Relaxed structures: TaVN2

In TaVN2, a fraction x of the Ta atoms was replaced by Nb. Every composition used one cell of 12 atoms with 3 of these sites, and the atoms and the lattice relaxed.

Ta2NbV3N6 (P-6), relaxed in PBEsol (VASP):
{"group": "P-6", "cell": {"a": 5.039, "c": 5.63}, "sites": [["N", "6l", 0.0464, 0.3391, 0.2557], ["Nb", "1a", 0, 0, 0], ["Ta", "1b", 0, 0, 0.5], ["Ta", "1c", "1/3", "2/3", 0], ["V", "1d", "1/3", "2/3", 0.5], ["V", "2i", "2/3", "1/3", 0.2532]]}

NbVN2 (P-6), relaxed in PBEsol (VASP):
{"group": "P-6", "cell": {"a": 5.037, "c": 5.624}, "sites": [["N", "6l", 0.3783, 0.0058, 0.2557], ["Nb", "1c", "1/3", "2/3", 0], ["Nb", "1d", "1/3", "2/3", 0.5], ["Nb", "1e", "2/3", "1/3", 0], ["V", "1f", "2/3", "1/3", 0.5], ["V", "2g", 0, 0, 0.2533]]}
